Monoclinic Ag2CdSnS3Se from first principles

The starting structure is a calculated one from the Open Quantum Materials Database.

Method
We optimised the atoms and lattice with plane-wave r2SCAN in our DFT code, keeping the symmetry. For comparison we relaxed it with PBEsol (our DFT code), the machine-learned potential MACE-MPA-0 and SG4 (VASP).

Computing times, on virtual CPUs of a shared AMD EPYC server
Method | k-points | One run
r2SCAN (our DFT code) | 5×5×4 | 1.9 min on 1 CPU
r2SCAN (VASP) | 5×5×4 | not given
PBEsol (our DFT code) | 5×5×4 | 61 s on 1 CPU
SG4 (VASP) | 5×5×4 | not given
r2SCAN+rVV10 (our DFT code) | 5×5×4 | 48 s on 2 CPUs
HSE06 (our DFT code) | 2×2×2 | 33 s on 1 CPU
HSE06 (VASP) | 2×2×2 | not given
MACE-MPA-0 | n/a | under 1 s on 1 CPU
One run is the wall time to compute the 8-atom cell from scratch, at fixed geometry with those k-points, plus any analysis of its bands, orbitals and charges, which differs between methods. Semilocal runs correct the energies, forces and stresses of HSE06 (our DFT code) and HSE06 (VASP) for a coarse k-mesh, and a single run's time leaves them out.

The formation energy's elemental references include the S8 molecule. SG4 is a GGA for solids, built on the semiclassical atom's expansion to fourth order.

Structure
The crystal is monoclinic (Cm). Its primitive cell in extended XYZ format, in Å:
8
Lattice="4.1284 -4.0725 -0.0015 4.1284 4.0725 -0.0015 -4.0993 0 6.035" pbc="T T T"
S -0.047 0 1.689
S 2.088 2.13 4.559
S 2.088 -2.13 4.559
Se 4.221 0 1.547
Ag 0.016 -2.188 6.03
Ag 0.016 2.188 6.03
Cd 2.077 0 3.124
Sn -2.019 0 3.098

Cd has 3 S at 2.56 to 2.57 and 1 Se at 2.66 Å; Ag has 3 S at 2.53 to 2.54 and 1 Se at 2.68 Å; Sn has 3 S at 2.42 to 2.43 and 1 Se at 2.54 Å.

Properties
Property | Method and value
Formation energy (eV/atom) | r2SCAN gives −0.456, PBEsol gives −0.339, MACE-MPA-0 gives −0.355, SG4 gives −0.289
Bulk modulus (GPa) | PBEsol gives 59, MACE-MPA-0 gives 46
Shear modulus (GPa) | PBEsol gives 15, MACE-MPA-0 gives 12

Stability
At 0 K, PBEsol finds no imaginary vibration at the zone centre.